Relaxed structures: ScBAs2

Biaxial strain was applied to ScBAs2 in the (001) plane. Positive strain is tensile. Indices refer to the conventional cell of the ordered crystal (Cm). The atoms and the rest of the lattice relaxed, so that the only stress is the imposed one.

ScBAs2 (Cm), -3% biaxial strain in the (001) plane, relaxed in PBE:
{"group": "Cm", "cell": {"a": 14.95, "b": 3.343, "c": 8.438, "beta": 106.28}, "sites": [["As", "2a", 0.091, 0.5, 0.3367], ["As", "2a", 0.1121, 0, 0.7562], ["As", "2a", 0.2384, 0.5, 0.8158], ["As", "2a", 0.2874, 0, 0.2061], ["As", "2a", 0.4195, 0, 0.6419], ["As", "2a", 0.4528, 0.5, 0.0219], ["B", "2a", 0.2869, 0.5, 0.3502], ["B", "2a", 0.3483, 0.5, 0.5409], ["B", "2a", 0.4526, 0, 0.8933], ["Sc", "2a", 0.1358, 0.5, 0.0441], ["Sc", "2a", 0.2173, 0, 0.5273], ["Sc", "2a", 0.4579, 0.5, 0.3656]]}

ScBAs2 (Cm), -1.5% biaxial strain in the (001) plane, relaxed in PBE:
{"group": "Cm", "cell": {"a": 15.183, "b": 3.395, "c": 8.354, "beta": 106.8}, "sites": [["As", "2a", 0.0464, 0, 0.9749], ["As", "2a", 0.0818, 0.5, 0.3569], ["As", "2a", 0.2126, 0.5, 0.7961], ["As", "2a", 0.2643, 0, 0.188], ["As", "2a", 0.3881, 0.5, 0.2472], ["As", "2a", 0.4109, 0, 0.6629], ["B", "2a", 0.0458, 0.5, 0.1023], ["B", "2a", 0.152, 0, 0.4578], ["B", "2a", 0.2111, 0, 0.652], ["Sc", "2a", 0.0403, 0, 0.6274], ["Sc", "2a", 0.2834, 0.5, 0.4805], ["Sc", "2a", 0.3633, 0, 0.954]]}

ScBAs2 (Cm), +1.5% biaxial strain in the (001) plane, relaxed in PBE:
{"group": "Cm", "cell": {"a": 15.645, "b": 3.498, "c": 8.192, "beta": 106.85}, "sites": [["As", "2a", 0.0412, 0, 0.9688], ["As", "2a", 0.0856, 0.5, 0.3565], ["As", "2a", 0.2159, 0.5, 0.8043], ["As", "2a", 0.271, 0, 0.1932], ["As", "2a", 0.389, 0.5, 0.2502], ["As", "2a", 0.4112, 0, 0.6523], ["B", "2a", 0.0462, 0.5, 0.0979], ["B", "2a", 0.1514, 0, 0.4601], ["B", "2a", 0.2073, 0, 0.6589], ["Sc", "2a", 0.0324, 0, 0.6167], ["Sc", "2a", 0.2854, 0.5, 0.4931], ["Sc", "2a", 0.3634, 0, 0.9479]]}

ScBAs2 (Cm), +3% biaxial strain in the (001) plane, relaxed in PBE:
{"group": "Cm", "cell": {"a": 15.877, "b": 3.55, "c": 8.127, "beta": 106.74}, "sites": [["As", "2a", 0.09, 0.5, 0.3525], ["As", "2a", 0.1108, 0, 0.7487], ["As", "2a", 0.2262, 0.5, 0.8063], ["As", "2a", 0.2804, 0, 0.1919], ["As", "2a", 0.4132, 0, 0.6427], ["As", "2a", 0.4605, 0.5, 0.0328], ["B", "2a", 0.294, 0.5, 0.3378], ["B", "2a", 0.3496, 0.5, 0.5376], ["B", "2a", 0.4537, 0, 0.9033], ["Sc", "2a", 0.135, 0.5, 0.0526], ["Sc", "2a", 0.2149, 0, 0.5052], ["Sc", "2a", 0.4716, 0.5, 0.3886]]}

ScBAs2 (Cm), +3% biaxial strain in the (001) plane, other dimensions held, relaxed in PBE:
{"group": "Cm", "cell": {"a": 15.876, "b": 3.55, "c": 8.294, "beta": 107.51}, "sites": [["As", "2a", 0.0396, 0, 0.9704], ["As", "2a", 0.086, 0.5, 0.356], ["As", "2a", 0.2196, 0.5, 0.8024], ["As", "2a", 0.2733, 0, 0.1918], ["As", "2a", 0.389, 0.5, 0.2524], ["As", "2a", 0.4102, 0, 0.6506], ["B", "2a", 0.0467, 0.5, 0.0986], ["B", "2a", 0.1492, 0, 0.4617], ["B", "2a", 0.2064, 0, 0.6584], ["Sc", "2a", 0.0295, 0, 0.6172], ["Sc", "2a", 0.2854, 0.5, 0.4915], ["Sc", "2a", 0.3652, 0, 0.949]]}
